Relaxed structures: InS

One point defect at a time was put into InS: In vacancy; S interstitial. The perfect cell has 32 atoms. Its lattice was held, and the atoms relaxed.

A neutral In vacancy in InS (Pnnm), 32-atom cell, relaxed in PBEsol:
31
Lattice="8.7137 0 0 -4.3569 0 7.9031 0 -10.7037 0" pbc="T T T"
S 4.267 -7.005 0.049
S 8.638 -3.778 0.006
In 3.777 -1.267 0.023
In 4.955 -9.421 0.09
S 4.441 -3.757 0.057
S 2.039 -9.171 1.976
S 6.617 -9.135 1.976
In 2.613 -6.726 1.976
In 1.552 -4.158 1.976
In 6.076 -3.591 1.976
S 2.128 -1.677 1.976
S 6.718 -1.226 1.976
In 4.955 -9.421 3.862
S 4.267 -7.005 3.903
S -0.075 -3.778 3.946
S 4.441 -3.757 3.895
In 3.777 -1.267 3.929
In 0.443 -9.305 4.013
In -0.382 -1.277 4.044
S 0.062 -6.899 4.141
S -2.183 -9.225 5.867
In 2.643 -6.754 5.863
In -2.687 -4.132 5.919
In 1.67 -4.132 5.935
S 2.195 -1.65 5.902
S 2.173 -9.225 5.988
In -1.714 -6.754 5.992
S -2.162 -1.65 5.953
S 4.419 -6.899 7.713
In -3.914 -9.305 7.842
In 3.975 -1.277 7.81

A neutral S interstitial in InS (Pnnm), 32-atom cell, relaxed in PBEsol:
33
Lattice="8.7137 0 0 -4.3569 0 7.9031 0 -10.7037 0" pbc="T T T"
S 0.056 -7.027 0.099
In 4.711 -9.318 0.199
In 0.425 -9.509 0.587
S 2.423 -1.705 1.631
S 6.349 -1.667 1.749
S 2.593 -8.993 1.804
In 1.7 -4.065 1.84
In 5.836 -4.132 1.786
In 2.878 -6.547 1.891
S 6.474 -9.058 2.007
In 7.056 -6.609 1.989
S 0.653 -0.016 3.189
S 0.082 -3.869 3.814
In -0.956 -1.662 3.786
In 3.656 -1.195 3.783
S 4.33 -3.673 3.86
In 4.788 -9.373 3.978
S 4.391 -6.897 3.986
S -0.021 -6.765 3.956
In 0.048 -9.057 4.748
In 1.763 -4.106 5.776
S -2.197 -9.007 5.932
In -1.705 -6.495 5.932
In -2.848 -4.009 5.878
S -2.237 -1.561 5.879
S 2.201 -1.619 5.861
In 2.774 -6.669 6.021
S 2.162 -9.076 6.078
S 0.022 -3.793 7.627
In -0.27 -1.291 7.62
S 0.101 -6.814 7.748
In 3.809 -1.3 7.801
S 4.318 -3.764 7.875
